Crystal record: CrTi4NbN6 (P-3m1)

The starting structure is that of TiN (Fm-3m), with 1/6 of the Ti replaced by Nb and 1/6 of the Ti replaced by Cr in one ordered arrangement.

VASP relaxed the cell in PBEsol, with PBE PAW potentials (N, Ti_sv, Cr_pv, Nb_sv), a 520 eV cutoff, Gaussian smearing of 0.1 eV. That geometry also served for LAK (VASP). A copy was also relaxed with the machine-learned potential PET-OMat-S.

Computing times, on virtual CPUs of a shared Intel Xeon server
Method | k-points | One run
PBEsol (VASP) | 12×12×2 | 2.5 min on 6 CPUs
LAK (VASP) | 12×12×2 | 22 min on 2 CPUs
HSE06 (VASP) | 7×7×1 | 39 min on 16 CPUs
PET-OMat-S | n/a | under 1 s on 1 CPU
One run is the wall time to compute the 12-atom cell from scratch, at fixed geometry with those k-points, plus any analysis of its bands, orbitals and charges, which differs between methods.

The density of states is a broadened average over interpolated bands, and can be 20% or more from the value at the Fermi level itself. The spins were started parallel, and another order may lie lower. The k-mesh alone can make changes of about 3% in the density of states, so its trend here is hardly resolved.

Property | PBEsol | PET-OMat-S | LAK
Formation energy (eV/atom) | −1.601 | −1.417 | n/a
Spin moment per atom (μB) | 0.17 | n/a | 0.19
Volume per atom (Å³) | 9.35 | 9.70 | n/a
Bulk modulus (GPa) | n/a | 254 | n/a
Density of states within 0.4 eV of E_F (states/eV per atom) | 0.44 | n/a | 0.37

It has no band gap in PBEsol.

At 0 K, PET-OMat-S finds it unstable, with imaginary vibration in a supercell of 48 atoms (down to 178i cm⁻¹).

data_CrTi4NbN6
_symmetry_space_group_name_H-M 'P-3m1'
_symmetry_Int_Tables_number 164
_cell_length_a 2.987
_cell_length_b 2.987
_cell_length_c 14.517
_cell_angle_alpha 90
_cell_angle_beta 90
_cell_angle_gamma 120
loop_
_atom_site_label
_atom_site_fract_x
_atom_site_fract_y
_atom_site_fract_z
N1 0.6667 0.3333 0.0923
N2 0 0 0.2581
N3 0.3333 0.6667 0.4238
Ti1 0.3333 0.6667 0.1739
Ti2 0.6667 0.3333 0.3415
Cr1 0 0 0.5
Nb1 0 0 0